Relaxed structures: PbHgTe2

Hydrostatic pressure was applied to PbHgTe2. The atoms and the lattice relaxed at each pressure.

PbHgTe2 (R-3m), unstable to distortion according to a learned potential, relaxed in r2SCAN (VASP):
{"group": "R-3m", "cell": {"a": 4.481, "c": 21.689}, "sites": [["Hg", "3a", 0, 0, 0], ["Pb", "3b", 0, 0, 0.5], ["Te", "6c", 0, 0, 0.2549]]}

PbHgTe2 (R-3m), unstable to distortion according to a learned potential, relaxed in optB88-vdW (CP2K):
{"group": "R-3m", "cell": {"a": 4.555, "c": 22.1}, "sites": [["Hg", "3a", 0, 0, 0], ["Pb", "3b", 0, 0, 0.5], ["Te", "6c", 0, 0, 0.2551]]}

PbHgTe2 (R-3m), at 1 GPa, relaxed in r2SCAN (VASP):
{"group": "R-3m", "cell": {"a": 4.451, "c": 21.532}, "sites": [["Hg", "3a", 0, 0, 0], ["Pb", "3b", 0, 0, 0.5], ["Te", "6c", 0, 0, 0.255]]}

PbHgTe2 (R-3m), at 1 GPa, relaxed in PBE (VASP):
{"group": "R-3m", "cell": {"a": 4.478, "c": 21.656}, "sites": [["Hg", "3a", 0, 0, 0], ["Pb", "3b", 0, 0, 0.5], ["Te", "6c", 0, 0, 0.2549]]}

PbHgTe2 (R-3m), at 1 GPa, relaxed in optB88-vdW (CP2K):
{"group": "R-3m", "cell": {"a": 4.52, "c": 21.924}, "sites": [["Hg", "3a", 0, 0, 0], ["Pb", "3b", 0, 0, 0.5], ["Te", "6c", 0, 0, 0.2552]]}

PbHgTe2 (R-3m), at 2 GPa, relaxed in r2SCAN (VASP):
{"group": "R-3m", "cell": {"a": 4.424, "c": 21.388}, "sites": [["Hg", "3a", 0, 0, 0], ["Pb", "3b", 0, 0, 0.5], ["Te", "6c", 0, 0, 0.255]]}

PbHgTe2 (R-3m), at 2 GPa, relaxed in PBE (VASP):
{"group": "R-3m", "cell": {"a": 4.448, "c": 21.497}, "sites": [["Hg", "3a", 0, 0, 0], ["Pb", "3b", 0, 0, 0.5], ["Te", "6c", 0, 0, 0.255]]}

PbHgTe2 (R-3m), at 2 GPa, relaxed in optB88-vdW (CP2K):
{"group": "R-3m", "cell": {"a": 4.489, "c": 21.766}, "sites": [["Hg", "3a", 0, 0, 0], ["Pb", "3b", 0, 0, 0.5], ["Te", "6c", 0, 0, 0.2552]]}

PbHgTe2 (R-3m), at 4 GPa, relaxed in r2SCAN (VASP):
{"group": "R-3m", "cell": {"a": 4.377, "c": 21.132}, "sites": [["Hg", "3a", 0, 0, 0], ["Pb", "3b", 0, 0, 0.5], ["Te", "6c", 0, 0, 0.255]]}

PbHgTe2 (R-3m), at 4 GPa, relaxed in PBE (VASP):
{"group": "R-3m", "cell": {"a": 4.396, "c": 21.22}, "sites": [["Hg", "3a", 0, 0, 0], ["Pb", "3b", 0, 0, 0.5], ["Te", "6c", 0, 0, 0.2551]]}

PbHgTe2 (R-3m), at 4 GPa, relaxed in optB88-vdW (CP2K):
{"group": "R-3m", "cell": {"a": 4.436, "c": 21.49}, "sites": [["Hg", "3a", 0, 0, 0], ["Pb", "3b", 0, 0, 0.5], ["Te", "6c", 0, 0, 0.2552]]}
